Relaxed structures: Cd2MgZnTe4

In Cd2MgZnTe4, one Cd atom in 8 (site 2 of 2) was replaced by Al, Cu or Au. All runs used one cell of 32 atoms, in which the atoms and the lattice relaxed.

Al substituting for Cd (site 2 of 2) in Cd2MgZnTe4 (I-4), 1 in 8, spin-polarized, relaxed in PBE (Quantum ESPRESSO):
{"group": "I-4", "cell": {"a": 9.224, "c": 25.596}, "sites": [["Al", "2b", 0, 0, 0.5], ["Cd", "2a", 0, 0, 0], ["Cd", "2c", 0, 0.5, 0.25], ["Cd", "2d", 0, 0.5, 0.75], ["Cd", "8g", 0.2456, 0.2495, 0.3751], ["Mg", "8g", 0.2468, 0.7522, 0.3757], ["Te", "8g", 0.0019, 0.2509, 0.5569], ["Te", "8g", 0.003, 0.759, 0.8129], ["Te", "8g", 0.0037, 0.2611, 0.0612], ["Te", "8g", 0.0043, 0.7642, 0.3097], ["Zn", "4e", 0, 0, 0.2471], ["Zn", "4f", 0, 0.5, 0.0013]]}

Cu substituting for Cd (site 2 of 2) in Cd2MgZnTe4 (I-4), 1 in 8, spin-polarized, relaxed in PBE (Quantum ESPRESSO):
{"group": "I-4", "cell": {"a": 9.121, "c": 25.677}, "sites": [["Cd", "2a", 0, 0, 0], ["Cd", "2c", 0, 0.5, 0.25], ["Cd", "2d", 0, 0.5, 0.75], ["Cd", "8g", 0.243, 0.7516, 0.6229], ["Cu", "2b", 0, 0, 0.5], ["Mg", "8g", 0.244, 0.2476, 0.6233], ["Te", "8g", 0.0029, 0.7636, 0.3104], ["Te", "8g", 0.0032, 0.2627, 0.061], ["Te", "8g", 0.0034, 0.7597, 0.8125], ["Te", "8g", 0.0034, 0.2456, 0.5553], ["Zn", "4e", 0, 0, 0.2481], ["Zn", "4f", 0, 0.5, 0.5013]]}

Au substituting for Cd (site 2 of 2) in Cd2MgZnTe4 (I-4), 1 in 8, spin-polarized, relaxed in PBE (Quantum ESPRESSO):
{"group": "I-4", "cell": {"a": 9.16, "c": 25.761}, "sites": [["Au", "2b", 0, 0, 0.5], ["Cd", "2a", 0, 0, 0], ["Cd", "2c", 0, 0.5, 0.25], ["Cd", "2d", 0, 0.5, 0.75], ["Cd", "8g", 0.2468, 0.7493, 0.6242], ["Mg", "8g", 0.2474, 0.2489, 0.6242], ["Te", "8g", 0.0026, 0.7624, 0.3108], ["Te", "8g", 0.0029, 0.2555, 0.5587], ["Te", "8g", 0.003, 0.2624, 0.0608], ["Te", "8g", 0.0041, 0.7615, 0.8112], ["Zn", "4e", 0, 0, 0.2497], ["Zn", "4f", 0, 0.5, 0.5007]]}
